Relaxed structures: BiAsTe

In BiAsTe at 1 GPa, every As atom was replaced by P or Sb. Each began in the structure of BiAsTe, and the atoms and the lattice relaxed at 1 GPa within its symmetry.

BiAsTe (C2/m), at 1 GPa, relaxed in rev-vdW-DF2 (CP2K):
{"group": "C2/m", "cell": {"a": 6.08, "b": 5.985, "c": 10.478, "beta": 91.14}, "sites": [["As", "4i", 0.2047, 0, 0.9912], ["Bi", "4i", 0.213, 0, 0.7208], ["Te", "4i", 0.2303, 0.5, 0.6378]]}

BiPTe (C2/m), at 1 GPa, relaxed in r2SCAN+D3(BJ) (our DFT code):
{"group": "C2/m", "cell": {"a": 5.491, "b": 5.398, "c": 11.271, "beta": 104.07}, "sites": [["Bi", "4i", 0.131, 0.5, 0.2329], ["P", "4i", 0.1943, 0, 0.9998], ["Te", "4i", 0.1899, 0, 0.3687]]}

BiPTe (C2/m), at 1 GPa, relaxed in rVV10 (our DFT code):
{"group": "C2/m", "cell": {"a": 5.609, "b": 5.513, "c": 11.417, "beta": 104.16}, "sites": [["Bi", "4i", 0.1307, 0.5, 0.2354], ["P", "4i", 0.1923, 0, 0.0005], ["Te", "4i", 0.1914, 0, 0.372]]}

BiSbTe (C2/m), at 1 GPa, relaxed in r2SCAN+D3(BJ) (our DFT code):
{"group": "C2/m", "cell": {"a": 6.126, "b": 6.1, "c": 10.576, "beta": 93.91}, "sites": [["Bi", "4i", 0.2471, 0.5, 0.2964], ["Sb", "4i", 0.236, 0.5, 0.0156], ["Te", "4i", 0.2393, 0, 0.3541]]}

BiSbTe (C2/m), at 1 GPa, relaxed in rVV10 (our DFT code):
{"group": "C2/m", "cell": {"a": 6.247, "b": 6.215, "c": 10.724, "beta": 93.95}, "sites": [["Bi", "4i", 0.25, 0, 0.7015], ["Sb", "4i", 0.2357, 0.5, 0.0162], ["Te", "4i", 0.2442, 0, 0.3568]]}

BiSbTe (C2/m), at 1 GPa, relaxed in HSE06+D3(BJ) (our DFT code):
{"group": "C2/m", "cell": {"a": 6.037, "b": 6.019, "c": 10.235, "beta": 94.16}, "sites": [["Bi", "4i", 0.2498, 0.5, 0.2986], ["Sb", "4i", 0.2372, 0.5, 0.0116], ["Te", "4i", 0.2416, 0, 0.3545]]}

BiSbTe (C2/m), at 1 GPa, relaxed in rev-vdW-DF2 (CP2K):
{"group": "C2/m", "cell": {"a": 6.262, "b": 6.233, "c": 10.592, "beta": 95.36}, "sites": [["Bi", "4i", 0.2423, 0, 0.7021], ["Sb", "4i", 0.2357, 0.5, 0.0124], ["Te", "4i", 0.2478, 0, 0.3584]]}
